RuCoSnAl (P4mm)

This crystal was modelled from RuCoGaAl (P4mm; itself made from RuGa by substitution) by replacing Ga by Sn.

We optimised the atoms and lattice with plane-wave PBE in VASP, keeping the symmetry. We then ran TPSS (VASP) on the result. For comparison we relaxed it with the machine-learned potential MACE-MPA-0.

Computing times, on virtual CPUs of a shared server
Method | k-points | One run
PBE (VASP) | 13×13×7 | 3.8 min on 2 CPUs
TPSS (VASP) | 13×13×7 | 18 min on 2 CPUs
MACE-MPA-0 | n/a | under 1 s on 1 CPU
One run is the wall time to compute the 4-atom cell from scratch, at fixed geometry with those k-points, plus any analysis of its bands, orbitals and charges, which differs between methods.

The density of states is a broadened average over interpolated bands, and can be 20% or more from the value at the Fermi level itself. The Fermi velocity is from interpolated bands, which at times puts it 10 to 20% too low. Bulk RuCoSnAl was computed with parallel spins. At its relaxed geometry under PBE, the lower of two antiparallel starts ends within 15 meV per magnetic atom, so the true order is left open.

{"space_group": "P4mm (No. 99)", "abc_angstrom": [3.1, 3.1, 6.004], "angles": [90, 90, 90], "sites": [["Al", "1a", 0, 0, 0.5028], ["Co", "1b", 0.5, 0.5, 0.7401], ["Sn", "1a", 0, 0, 0.9911], ["Ru", "1b", 0.5, 0.5, 0.266]]}

Property | PBE | MACE-MPA-0 | TPSS
Formation energy (eV/atom) | −0.255 | −0.262 | n/a
Spin moment per atom (μB) | 0.10 | n/a | 0.11
Volume per atom (Å³) | 14.42 | 14.34 | n/a
Bulk modulus (GPa) | n/a | 173 | n/a
Density of states at E_F (states/eV per atom) | 0.35 | n/a | 0.30
Mean Fermi velocity (10⁵ m/s) | 4.4 | n/a | 5.2

It has no band gap in PBE, and the states at the Fermi level are mainly Co d and Ru d.

At 0 K, MACE-MPA-0 finds no imaginary vibration in a supercell of 16 atoms.